Relaxed structures: In4Al4As3Sb5

One point defect at a time was put into In4Al4As3Sb5: As-on-Al antisite (next to 1 As and 3 Sb); Sb-on-As antisite (site 1 of 2); Cu interstitial. The perfect cell has 32 atoms. Its lattice was held, and the atoms relaxed.

In4Al4As3Sb5 (Cm), relaxed in r2SCAN:
{"group": "Cm", "cell": {"a": 12.349, "b": 8.751, "c": 8.74, "beta": 90.01}, "sites": [["Al", "4b", 0.2435, 0.2508, 0.5149], ["Al", "4b", 0.252, 0.2379, 0.9863], ["As", "2a", 0.3654, 0, 0.9897], ["As", "4b", 0.1348, 0.2499, 0.7546], ["In", "2a", 0.0083, 0.5, 0.7598], ["In", "2a", 0.0131, 0, 0.7519], ["In", "2a", 0.4916, 0, 0.236], ["In", "2a", 0.4952, 0.5, 0.2501], ["Sb", "2a", 0.3649, 0.5, 0.992], ["Sb", "2a", 0.3658, 0.5, 0.5095], ["Sb", "2a", 0.3667, 0, 0.506], ["Sb", "4b", 0.1342, 0.25, 0.2468]]}

In4Al4As3Sb5 (Cm), relaxed in PBEsol:
{"group": "Cm", "cell": {"a": 12.281, "b": 8.724, "c": 8.715, "beta": 90.01}, "sites": [["Al", "4b", 0.2434, 0.2508, 0.5147], ["Al", "4b", 0.252, 0.2379, 0.9865], ["As", "2a", 0.3659, 0, 0.9895], ["As", "4b", 0.1344, 0.25, 0.7546], ["In", "2a", 0.0084, 0.5, 0.7597], ["In", "2a", 0.0131, 0, 0.752], ["In", "2a", 0.4916, 0, 0.2359], ["In", "2a", 0.4952, 0.5, 0.2501], ["Sb", "2a", 0.3648, 0.5, 0.9919], ["Sb", "2a", 0.366, 0.5, 0.5097], ["Sb", "2a", 0.367, 0, 0.5059], ["Sb", "4b", 0.1342, 0.2501, 0.2468]]}

A neutral As-on-Al antisite (next to 1 As and 3 Sb) in In4Al4As3Sb5 (Cm), 32-atom cell, relaxed in r2SCAN:
32
Lattice="0 -8.7512 0 -6.1737 -4.3756 -8.7394 6.1757 4.3756 -8.7408" pbc="T T T"
In -0.117 -4.375 -15.399
In -0.158 -8.772 -15.328
Sb 1.642 0.013 -13.182
Sb 1.585 -4.44 -13.148
Sb -1.658 -6.577 -10.945
Sb -1.673 -2.194 -10.893
In 0.055 -0.02 -10.898
Sb 4.529 2.202 -10.892
In 0.083 -4.379 -10.769
Sb 4.537 -2.156 -10.733
Al -3.113 -6.669 -8.706
Sb -4.498 -4.377 -8.676
As 1.681 -4.369 -8.653
Sb 1.69 -0.01 -8.666
Al -3.119 -10.829 -8.613
As -4.503 -8.743 -8.64
Al 3.061 -6.458 -8.625
Al 3.074 -2.3 -8.539
As -1.613 -6.538 -6.791
In -0.094 -4.361 -6.667
In -0.163 -8.728 -6.596
As -1.656 -2.174 -6.601
As 4.499 2.184 -6.593
As 4.519 -2.201 -6.548
As -2.951 -6.582 -4.505
Al -2.97 -2.2 -4.496
Al 3.146 -2.184 -4.5
Sb 1.633 0.003 -4.456
Al 3.15 2.178 -4.5
Sb 1.625 -4.382 -4.424
In 0.046 -8.717 -2.178
In 0.111 -4.361 -2.045

A neutral As-on-Al antisite (next to 1 As and 3 Sb) in In4Al4As3Sb5 (Cm), 32-atom cell, relaxed in PBEsol:
32
Lattice="0 -8.7235 0 -6.1396 -4.3618 -8.7148 6.1414 4.3618 -8.7161" pbc="T T T"
In -0.12 -4.362 -15.355
In -0.154 -8.746 -15.286
Sb 1.573 -4.429 -13.112
Sb 1.638 0.01 -13.149
Sb -1.643 -6.559 -10.913
Sb -1.662 -2.187 -10.864
In 0.063 -0.023 -10.87
Sb 4.505 2.198 -10.859
In 0.082 -4.366 -10.74
Sb 4.506 -2.144 -10.715
Al -3.099 -6.65 -8.685
Sb -4.471 -4.361 -8.654
Al -3.101 -10.794 -8.592
As -4.486 -8.717 -8.614
Al 3.044 -6.437 -8.601
As 1.661 -4.358 -8.627
Sb 1.681 -0.009 -8.639
Al 3.053 -2.295 -8.517
As -1.613 -6.514 -6.754
In -0.165 -8.696 -6.577
In -0.096 -4.345 -6.643
As -1.64 -2.166 -6.584
As 4.479 2.177 -6.574
As 4.503 -2.196 -6.532
As -2.935 -6.568 -4.492
Al -2.95 -2.193 -4.482
Al 3.131 -2.179 -4.486
Al 3.133 2.171 -4.485
Sb 1.613 -4.368 -4.41
Sb 1.622 0.001 -4.445
In 0.046 -8.685 -2.172
In 0.11 -4.343 -2.039

A neutral Sb-on-As antisite (site 1 of 2) in In4Al4As3Sb5 (Cm), 32-atom cell, relaxed in r2SCAN:
32
Lattice="0 -8.7512 0 -6.1737 -4.3756 -8.7394 6.1757 4.3756 -8.7408" pbc="T T T"
In -0.105 -4.373 -15.385
In -0.16 -8.754 -15.312
Al -2.961 -6.556 -13.234
Sb 1.619 0.03 -13.168
Sb 1.61 -4.398 -13.144
Al 3.066 -2.176 -13.114
Sb -1.657 -6.558 -10.9
Sb -1.655 -2.187 -10.895
Sb 4.52 -2.191 -10.881
In 0.045 0.009 -10.893
Sb 4.517 2.188 -10.904
In 0.094 -4.378 -10.777
As -4.552 -8.779 -8.677
Al -3.214 -6.679 -8.732
Sb -4.539 -4.359 -8.692
As 1.7 -4.357 -8.665
Sb 1.708 -0.014 -8.682
Al -3.113 -10.836 -8.631
Al 3.072 -6.455 -8.622
Al 3.102 -2.292 -8.619
Sb -1.662 -6.564 -6.589
In -0.025 -4.291 -6.646
As -1.669 -2.191 -6.598
As 4.525 -2.189 -6.593
In -0.082 -0.093 -6.568
As 4.513 2.189 -6.597
Al -3.008 -2.193 -4.498
Al 3.174 2.184 -4.503
Sb 1.683 -4.356 -4.415
Sb 1.699 -0.017 -4.44
In 0.048 0.003 -2.215
In 0.089 -4.382 -2.095

A neutral Sb-on-As antisite (site 1 of 2) in In4Al4As3Sb5 (Cm), 32-atom cell, relaxed in PBEsol:
32
Lattice="0 -8.7235 0 -6.1396 -4.3618 -8.7148 6.1414 4.3618 -8.7161" pbc="T T T"
In -0.159 -8.727 -15.271
In -0.107 -4.359 -15.341
Al -2.942 -6.536 -13.194
Sb 1.595 -4.387 -13.107
Al 3.045 -2.17 -13.077
Sb 1.607 0.032 -13.133
Sb -1.647 -6.537 -10.867
Sb -1.645 -2.179 -10.866
Sb 4.497 -2.185 -10.852
In 0.047 0.01 -10.862
Sb 4.492 2.181 -10.872
In 0.092 -4.364 -10.746
As -4.534 -8.754 -8.651
Al -3.2 -6.659 -8.708
Sb -4.512 -4.343 -8.667
Sb 1.702 -0.013 -8.658
Al -3.094 -10.801 -8.608
Al 3.054 -6.433 -8.599
As 1.684 -4.343 -8.64
Al 3.085 -2.286 -8.597
Sb -1.652 -6.544 -6.571
In -0.026 -4.279 -6.626
As -1.654 -2.185 -6.58
As 4.505 -2.181 -6.575
In -0.08 -0.092 -6.551
As 4.493 2.182 -6.579
Al -2.988 -2.184 -4.484
Al 3.156 2.178 -4.489
Sb 1.669 -4.341 -4.4
Sb 1.688 -0.017 -4.428
In 0.05 0.002 -2.209
In 0.086 -4.369 -2.088

A neutral Cu interstitial in In4Al4As3Sb5 (Cm), 32-atom cell, relaxed in r2SCAN:
33
Lattice="0 -8.7512 0 -6.1737 -4.3756 -8.7394 6.1757 4.3756 -8.7408" pbc="T T T"
In -0.153 -4.347 -15.452
In -0.258 -8.722 -15.208
Sb 1.629 -4.347 -13.256
Sb 1.646 0.029 -13.169
Cu -2.15 -8.722 -12.328
Sb -1.702 -6.489 -10.895
In 0.16 -4.347 -10.88
Sb -1.702 -2.205 -10.895
Sb 4.47 -2.176 -10.922
In 0.1 0.029 -10.856
Sb 4.47 2.234 -10.922
As -4.558 -8.722 -8.706
Al 3.035 -6.418 -8.652
As 1.638 -4.347 -8.682
Al 3.035 -2.275 -8.652
Al -3.179 -10.801 -8.622
Al -3.179 -6.643 -8.622
Sb -4.576 -4.347 -8.591
Sb 1.657 0.029 -8.6
In -0.205 -4.347 -6.752
As -1.714 -6.557 -6.623
As -1.714 -2.136 -6.623
As 4.468 -2.145 -6.634
As 4.468 2.203 -6.634
In -0.203 -8.722 -6.527
Al 3.117 -6.524 -4.56
Al 3.117 -2.169 -4.56
Al -3.031 -6.533 -4.523
Sb 1.506 -4.347 -4.481
Al -3.031 -2.161 -4.523
Sb 1.626 0.029 -4.412
In 0.032 -8.722 -2.135
In 0.021 -4.347 -2.08

A neutral Cu interstitial in In4Al4As3Sb5 (Cm), 32-atom cell, relaxed in PBEsol:
33
Lattice="0 -8.7235 0 -6.1396 -4.3618 -8.7148 6.1414 4.3618 -8.7161" pbc="T T T"
In -0.146 -4.333 -15.431
In -0.311 -8.695 -15.052
Sb 1.617 -4.333 -13.238
Sb 1.644 0.029 -13.079
Cu -2.036 -8.695 -12.42
Sb -1.704 -6.476 -10.886
In 0.14 -4.333 -10.878
Sb -1.704 -2.19 -10.886
Sb 4.451 -2.17 -10.903
Sb 4.451 2.227 -10.903
In 0.091 0.029 -10.775
As -4.528 -8.695 -8.694
Al 3.011 -6.396 -8.651
As 1.611 -4.333 -8.683
Al 3.011 -2.27 -8.651
Al -3.168 -10.78 -8.608
Al -3.168 -6.609 -8.608
Sb -4.579 -4.333 -8.477
Sb 1.652 0.029 -8.534
In -0.185 -4.333 -6.732
As -1.694 -6.528 -6.616
As -1.694 -2.138 -6.616
As 4.44 -2.12 -6.635
As 4.44 2.178 -6.635
In -0.208 -8.695 -6.472
Al 3.096 -6.52 -4.563
Al 3.096 -2.145 -4.563
Al -3.009 -6.514 -4.521
Sb 1.518 -4.333 -4.47
Al -3.009 -2.151 -4.521
Sb 1.597 0.029 -4.354
In 0.038 -8.695 -2.062
In 0.027 -4.333 -2.084
